Relaxed structures: MoSeTe

In a sheet of MoSeTe, every Mo atom was replaced by Ti, Sn, W or Re. Each began in the structure of MoSeTe, and the atoms and the in-plane lattice relaxed within its symmetry.

A sheet of MoSeTe, relaxed in PBEsol:
6
Lattice="3.3761 0 0 0 5.825 0 0 0 16.8016" pbc="T T F"
Te 2.532 2.288 6.526
Se 0.844 5.194 6.799
Mo 2.532 0.343 8.397
Mo 0.844 3.255 8.405
Se 2.532 2.281 10.002
Te 0.844 5.2 10.276

A sheet of TiSeTe, relaxed in PBEsol:
6
Lattice="3.4636 0 0 0 6.1625 0 0 0 16.7458" pbc="T T F"
Te 2.598 2.404 6.47
Se 0.866 5.492 6.848
Ti 2.598 0.382 8.333
Ti 0.866 3.463 8.412
Se 2.598 2.411 9.898
Te 0.866 5.486 10.276

A sheet of TiSeTe, relaxed in r2SCAN:
6
Lattice="3.6167 0 0 0 6.2719 0 0 0 16.7458" pbc="T T F"
Te 2.713 2.459 6.501
Se 0.904 5.596 6.88
Ti 2.713 0.37 8.358
Ti 0.904 3.506 8.387
Se 2.713 2.46 9.866
Te 0.904 5.595 10.245

A sheet of SnSeTe, relaxed in PBEsol:
6
Lattice="3.9018 0 0 0 6.0409 0 0 0 16.8672" pbc="T T F"
Te 2.926 2.347 5.682
Se 0.975 5.709 7.322
Sn 0.975 3.078 7.551
Sn 2.926 0.058 9.316
Se 2.926 2.689 9.545
Te 0.975 5.368 11.185

A sheet of SnSeTe, relaxed in r2SCAN:
6
Lattice="3.9349 0 0 0 6.2116 0 0 0 16.8672" pbc="T T F"
Te 2.951 2.633 5.443
Sn 0.984 3.095 7.352
Se 0.984 5.721 7.556
Se 2.951 2.615 9.311
Sn 2.951 6.201 9.516
Te 0.984 5.739 11.424

A sheet of WSeTe, relaxed in PBEsol:
6
Lattice="3.3802 0 0 0 5.8288 0 0 0 16.8243" pbc="T T F"
Te 2.535 2.29 6.528
Se 0.845 5.197 6.803
W 2.535 0.343 8.41
W 0.845 3.257 8.415
Se 2.535 2.283 10.021
Te 0.845 5.204 10.297

A sheet of ReSeTe, unstable to distortion according to a learned potential, relaxed in PBEsol:
6
Lattice="3.6225 0 0 0 5.8863 0 0 0 16.7815" pbc="T T F"
Te 2.717 2.319 6.639
Se 0.906 5.273 6.941
Re 2.717 0.314 8.402
Re 0.906 3.257 8.38
Se 2.717 2.33 9.841
Te 0.906 5.263 10.142

A sheet of SnSeTe, held on the lattice of MoSeTe, relaxed in PBEsol:
6
Lattice="3.3758 0 0 0 5.8257 0 0 0 16.8016" pbc="T T F"
Te 2.532 2.545 5.681
Se 0.844 4.961 5.846
Sn 2.532 0.319 7.653
Sn 0.844 3.232 9.149
Se 2.532 2.048 10.955
Te 0.844 5.458 11.121

A sheet of SnSeTe, held on the lattice of MoSeTe, relaxed in r2SCAN:
6
Lattice="3.4342 0 0 0 5.932 0 0 0 16.8016" pbc="T T F"
Te 2.576 2.535 5.414
Se 0.859 5.13 5.593
Sn 2.576 0.304 7.329
Sn 0.859 3.27 9.473
Se 2.576 2.164 11.209
Te 0.859 5.501 11.388
